Orthorhombic Ta3Ir2PdGaIn2 from first principles

This crystal was built from Ti3Ir2PdGaAl2 (Amm2) by replacing Ti by Ta, then replacing Al by In.

We optimised the atoms and lattice with plane-wave r2SCAN in VASP, keeping the symmetry. For comparison we relaxed it with the machine-learned potential PET-OMAD-S.

Computing times, on virtual CPUs of a shared Intel Xeon server
Method | k-points | One run
r2SCAN (VASP) | 10×5×5 | not given
r2SCAN (GPAW) | 10×5×5 | 3.4 min on 8 CPUs
PET-OMAD-S | n/a | under 1 s on 1 CPU
PBEsol+DMFT (w2dynamics) | 12×6×6 | not given
One run is the wall time to compute the 9-atom cell from scratch, at fixed geometry with those k-points, plus any analysis of its bands, orbitals and charges, which differs between methods. DMFT's k-points and times are for primitive cells, which can have fewer atoms, and one run covers its bands and all the iterations of its loop.

The density of states is a broadened average over interpolated bands, and can be 20% or more from the value at the Fermi level itself. The k-mesh alone can make changes of about 3% in the density of states, so its trend here is hardly resolved.

{"space_group": "Amm2 (No. 38)", "abc_angstrom": [2.944, 13.215, 7.744], "angles": [90, 90, 90], "sites": [["In", "4e", 0.5, 0.3609, 0.2516], ["Ta", "2a", 0, 0, 0.9972], ["Ta", "4d", 0, 0.187, 0.413], ["Ga", "2b", 0.5, 0, 0.3083], ["Pd", "2a", 0, 0, 0.5784], ["Ir", "4e", 0.5, 0.1676, 0.1095]]}

Method | Formation energy (eV/atom) | Volume per atom (Å³) | Bulk modulus (GPa) | Density of states within 0.4 eV of E_F (states/eV per atom)
r2SCAN | −0.379 | 16.74 | n/a | 0.46
PET-OMAD-S | −0.360 | 16.42 | 198 | n/a

It has no band gap in r2SCAN, and the states at the Fermi level are mainly Ta d and Ir d. Dynamical mean-field theory (PBEsol+DMFT in w2dynamics; U = 5.1 eV and J = 0.7 eV on Pd d) describes the paramagnet at 600 K. Such results depend on U and J. The paramagnet is a Fermi liquid. It has a mass enhancement of 1.0 and no large unscreened d moment.

At 0 K, PET-OMAD-S finds no imaginary vibration in a supercell of 36 atoms.